Relaxed structures: PdInSn2

Biaxial strain was applied to PdInSn2 in the (10-10) plane. Positive strain is tensile. Indices refer to the conventional cell of the ordered crystal (P-3m1). The atoms and the rest of the lattice relaxed, so that the only stress is the imposed one.

PdInSn2 (P-3m1), relaxed in TPSS (VASP):
{"group": "P-3m1", "cell": {"a": 4.516, "c": 5.483}, "sites": [["In", "1a", 0, 0, 0], ["Pd", "1b", 0, 0, 0.5], ["Sn", "2d", "1/3", "2/3", 0.3136]]}

PdInSn2 (P-3m1), -2.4% biaxial strain in the (10-10) plane, relaxed in PBEsol (GPAW):
{"group": "C2/m", "cell": {"a": 7.994, "b": 4.367, "c": 5.292, "beta": 90.61}, "sites": [["In", "2a", 0, 0, 0], ["Pd", "2c", 0, 0, 0.5], ["Sn", "4i", 0.174, 0.5, 0.6909]]}

PdInSn2 (P-3m1), -1.2% biaxial strain in the (10-10) plane, relaxed in PBEsol (GPAW):
{"group": "C2/m", "cell": {"a": 7.877, "b": 4.421, "c": 5.357, "beta": 90.31}, "sites": [["In", "2a", 0, 0, 0], ["Pd", "2c", 0, 0, 0.5], ["Sn", "4i", 0.1705, 0.5, 0.6898]]}

PdInSn2 (P-3m1), +1.2% biaxial strain in the (10-10) plane, relaxed in PBEsol (GPAW):
{"group": "C2/m", "cell": {"a": 7.631, "b": 4.528, "c": 5.487, "beta": 90.38}, "sites": [["In", "2a", 0, 0, 0], ["Pd", "2c", 0, 0, 0.5], ["Sn", "4i", 0.1626, 0.5, 0.3121]]}

PdInSn2 (P-3m1), +2.4% biaxial strain in the (10-10) plane, relaxed in PBEsol (GPAW):
{"group": "C2/m", "cell": {"a": 7.542, "b": 4.582, "c": 5.552, "beta": 90.66}, "sites": [["In", "2a", 0, 0, 0], ["Pd", "2c", 0, 0, 0.5], ["Sn", "4i", 0.1595, 0.5, 0.313]]}

PdInSn2 (P-3m1), +2.4% biaxial strain in the (10-10) plane, relaxed in TPSS (VASP):
{"group": "C2/m", "cell": {"a": 7.61, "b": 4.625, "c": 5.615, "beta": 90.73}, "sites": [["In", "2a", 0, 0, 0], ["Pd", "2c", 0, 0, 0.5], ["Sn", "4i", 0.1594, 0.5, 0.3156]]}

PdInSn2 (P-3m1), +2.4% biaxial strain in the (10-10) plane, other dimensions held, relaxed in PBEsol (GPAW):
{"group": "C2/m", "cell": {"a": 7.75, "b": 4.582, "c": 5.552, "beta": 90.0}, "sites": [["In", "2a", 0, 0, 0], ["Pd", "2c", 0, 0, 0.5], ["Sn", "4i", 0.1638, 0.5, 0.317]]}
